Relaxed structures: TiPtGe

In TiPtGe, one Ge atom in 8 was replaced by Na, Ta or Re. All runs used one cell of 24 atoms, in which the atoms and the lattice relaxed.

Na substituting for Ge in TiPtGe (F-43m), 1 in 8, spin-polarized, relaxed in r2SCAN:
{"group": "F-43m", "cell": {"a": 11.961}, "sites": [["Ge", "4c", 0.25, 0.25, 0.25], ["Ge", "24f", 0, 0, 0.2477], ["Na", "4d", 0.25, 0.25, 0.75], ["Pt", "16e", 0.1213, 0.1213, 0.6213], ["Pt", "16e", 0.1252, 0.1252, 0.1252], ["Ti", "4a", 0, 0, 0], ["Ti", "4b", 0, 0, 0.5], ["Ti", "24g", 0.0033, 0.25, 0.25]]}

Na substituting for Ge in TiPtGe (F-43m), 1 in 8, spin-polarized, relaxed in PBEsol:
{"group": "F-43m", "cell": {"a": 11.905}, "sites": [["Ge", "4c", 0.25, 0.25, 0.25], ["Ge", "24f", 0, 0, 0.2476], ["Na", "4d", 0.25, 0.25, 0.75], ["Pt", "16e", 0.1212, 0.1212, 0.6212], ["Pt", "16e", 0.1252, 0.1252, 0.1252], ["Ti", "4a", 0, 0, 0], ["Ti", "4b", 0, 0, 0.5], ["Ti", "24g", 0.0033, 0.25, 0.25]]}

Ta substituting for Ge in TiPtGe (F-43m), 1 in 8, spin-polarized, relaxed in r2SCAN:
{"group": "F-43m", "cell": {"a": 11.981}, "sites": [["Ge", "4c", 0.25, 0.25, 0.25], ["Ge", "24f", 0, 0, 0.2519], ["Pt", "16e", 0.1244, 0.1244, 0.1244], ["Pt", "16e", 0.1269, 0.1269, 0.6269], ["Ta", "4d", 0.25, 0.25, 0.75], ["Ti", "4a", 0, 0, 0], ["Ti", "4b", 0, 0, 0.5], ["Ti", "24g", 0.0047, 0.25, 0.25]]}

Ta substituting for Ge in TiPtGe (F-43m), 1 in 8, spin-polarized, relaxed in PBEsol:
{"group": "F-43m", "cell": {"a": 11.922}, "sites": [["Ge", "4c", 0.25, 0.25, 0.25], ["Ge", "24f", 0, 0, 0.2516], ["Pt", "16e", 0.1245, 0.1245, 0.1245], ["Pt", "16e", 0.1269, 0.1269, 0.6269], ["Ta", "4d", 0.25, 0.25, 0.75], ["Ti", "4a", 0, 0, 0], ["Ti", "4b", 0, 0, 0.5], ["Ti", "24g", 0.0046, 0.25, 0.25]]}

Re substituting for Ge in TiPtGe (F-43m), 1 in 8, spin-polarized, relaxed in r2SCAN:
{"group": "F-43m", "cell": {"a": 11.936}, "sites": [["Ge", "4c", 0.25, 0.25, 0.25], ["Ge", "24f", 0, 0, 0.2509], ["Pt", "16e", 0.1247, 0.1247, 0.1247], ["Pt", "16e", 0.1249, 0.1249, 0.6249], ["Re", "4d", 0.25, 0.25, 0.75], ["Ti", "4a", 0, 0, 0], ["Ti", "4b", 0, 0, 0.5], ["Ti", "24g", 0.0003, 0.25, 0.25]]}

Re substituting for Ge in TiPtGe (F-43m), 1 in 8, spin-polarized, relaxed in PBEsol:
{"group": "F-43m", "cell": {"a": 11.879}, "sites": [["Ge", "4c", 0.25, 0.25, 0.25], ["Ge", "24f", 0, 0, 0.2508], ["Pt", "16e", 0.1247, 0.1247, 0.1247], ["Pt", "16e", 0.1249, 0.1249, 0.6249], ["Re", "4d", 0.25, 0.25, 0.75], ["Ti", "4a", 0, 0, 0], ["Ti", "4b", 0, 0, 0.5], ["Ti", "24g", 0.0001, 0.25, 0.25]]}
